Relaxed structures: W4Mo

Films of W4Mo with (010) faces were cut to different thicknesses. Each has the bulk's composition, and bare surfaces. Indices refer to the conventional cell of the ordered crystal (Fmmm). On the cubic axes of the simpler crystal in which Mo and W aren't told apart, (010) is of the type {110}. The in-plane lattice was held at the bulk's, and all atoms relaxed.

W4Mo (Fmmm), relaxed in PBEsol:
{"group": "Fmmm", "cell": {"a": 3.149, "b": 4.451, "c": 22.297}, "sites": [["Mo", "4b", 0, 0, 0.5], ["W", "8i", 0, 0, 0.0997], ["W", "8i", 0, 0, 0.3002]]}

The (010) surface of W4Mo (Fmmm), 4.5 Å film, relaxed in PBEsol:
10
Lattice="11.2595 0.0034 0 -0.4412 3.1177 0 0 0 15.2262" pbc="T T F"
Mo 0 0.002 6.632
W 4.434 0.63 6.57
W 8.8 1.247 6.604
W 2.018 1.878 6.604
W 6.383 2.496 6.57
W 2.239 0.318 8.622
Mo -0.221 1.56 8.594
W 8.579 2.806 8.622
W 6.604 0.936 8.656
W 4.214 2.188 8.656

The (010) surface of W4Mo (Fmmm), 6.7 Å film, relaxed in PBEsol:
15
Lattice="11.2595 0.0034 0 -0.4412 3.1177 0 0 0 17.4523" pbc="T T F"
Mo 0 0.002 6.591
W 4.412 0.627 6.572
W 8.835 1.253 6.575
W 1.983 1.873 6.575
W 6.406 2.499 6.572
W 2.204 0.314 8.726
W 6.625 0.94 8.726
Mo -0.221 1.561 8.726
W 4.193 2.186 8.726
W 8.614 2.811 8.726
Mo 0 0.002 10.861
W 4.412 0.627 10.88
W 8.835 1.253 10.877
W 1.983 1.873 10.877
W 6.406 2.499 10.88

The (010) surface of W4Mo (Fmmm), 8.9 Å film, relaxed in PBEsol:
20
Lattice="11.2595 0.0034 0 -0.4412 3.1177 0 0 0 19.6785" pbc="T T F"
Mo 0 0.003 6.581
W 4.413 0.627 6.566
W 8.83 1.252 6.577
W 1.988 1.874 6.577
W 6.404 2.499 6.566
W 2.202 0.314 8.725
W 6.624 0.94 8.721
Mo -0.221 1.562 8.718
W 4.193 2.186 8.721
W 8.615 2.812 8.725
Mo 0 0.003 10.96
W 4.414 0.627 10.957
W 8.836 1.253 10.954
W 1.982 1.873 10.954
W 6.404 2.499 10.957
W 2.208 0.315 13.102
W 6.625 0.94 13.113
Mo -0.221 1.562 13.097
W 4.193 2.186 13.113
W 8.609 2.811 13.102
